Orthorhombic HfW2Si6 from first principles

HfW2Si6 was modelled from HfMo2Si6 (C222; itself made from TiMo2Si6 by substitution) by replacing Mo by W.

Method
We optimised the atoms and lattice with plane-wave r2SCAN in VASP, keeping the symmetry. For comparison we relaxed it with PBEsol (GPAW) and the machine-learned potential PET-OMAD-S.

Computing times, on virtual CPUs of a shared Intel Xeon server
Method | k-points | One run
r2SCAN (VASP) | 8×8×5 | not given
r2SCAN (GPAW) | 8×8×5 | 2.5 min on 8 CPUs
PBEsol (GPAW) | 8×8×5 | 2.4 min on 2 CPUs
LAK (VASP) | 8×8×5 | not given
PET-OMAD-S | n/a | under 1 s on 1 CPU
One run is the wall time to compute the 9-atom cell from scratch, at fixed geometry with those k-points, plus any analysis of its bands, orbitals and charges, which differs between methods.

The density of states is a broadened average over interpolated bands, and can be 20% or more from the value at the Fermi level itself. A review of the runs doubts the density of states, as the average over energy may be far from the value at the Fermi level itself, and can even change the other way.

Structure
Orthorhombic, C222 (No. 21), with a = 4.803 Å, b = 8.144 Å, c = 6.513 Å
Si 4h (0, 0.156, 1/2), 8l (0.236, 0.084, 0.164)
W 4k (1/4, 3/4, 0.169)
Hf 2c (0, 1/2, 1/2)

Stability
At 0 K, PET-OMAD-S finds no imaginary vibration in a supercell of 72 atoms.

Properties
Property | Method and value
Formation energy (eV/atom) | r2SCAN gives −0.297, PBEsol gives −0.440, PET-OMAD-S gives −0.440
Volume per atom (Å³) | r2SCAN gives 14.15, PBEsol gives 14.12, PET-OMAD-S gives 14.05
Bulk modulus (GPa) | PET-OMAD-S gives 186
Density of states at E_F (states/eV per atom) | r2SCAN gives 0.22, PBEsol gives 0.27

It has no band gap in r2SCAN, and the states at the Fermi level are mainly W d and Hf d.